Relaxed structures: PdNb2S6

In a sheet of PdNb2S6, every Pd atom was replaced by Cr, Sn or Pb. Each began in the structure of PdNb2S6, and the atoms and the in-plane lattice relaxed within its symmetry.

A sheet of CrNb2S6, spin-polarized, unstable to distortion according to a learned potential, relaxed in PBEsol (VASP):
9
Lattice="9.0869 -0.0059 0 -0.563 3.1547 0 0 0 16.6298" pbc="T T F"
S 1.368 0.244 6.496
S 4.287 0.765 7.04
S 6.662 2.817 7.016
Nb 2.342 2.046 7.875
Cr 0 0 8.315
Nb 6.182 1.103 8.755
S 1.862 0.332 9.614
S 4.237 2.384 9.59
S 7.156 2.905 10.134

A sheet of SnNb2S6, relaxed in PBEsol (VASP):
9
Lattice="10.1193 0.1853 0 -0.5606 3.1411 0 0 0 16.6496" pbc="T T F"
S 1.917 0.342 6.403
S 4.85 0.866 7.055
S 7.164 2.899 7.117
Nb 2.865 2.132 7.788
Sn 0 0 8.325
Nb 6.694 1.195 8.862
S 2.394 0.427 9.532
S 4.709 2.461 9.595
S 7.642 2.984 10.247

A sheet of PbNb2S6, relaxed in PBEsol (VASP):
9
Lattice="10.3517 0.2156 0 -0.5644 3.1628 0 0 0 16.7588" pbc="T T F"
S 2.075 0.37 6.421
S 4.963 0.886 7.111
S 7.234 2.923 7.178
Nb 2.971 2.162 7.834
Pb 0 0 8.379
Nb 6.817 1.216 8.925
S 2.553 0.456 9.58
S 4.824 2.493 9.647
S 7.713 3.008 10.337
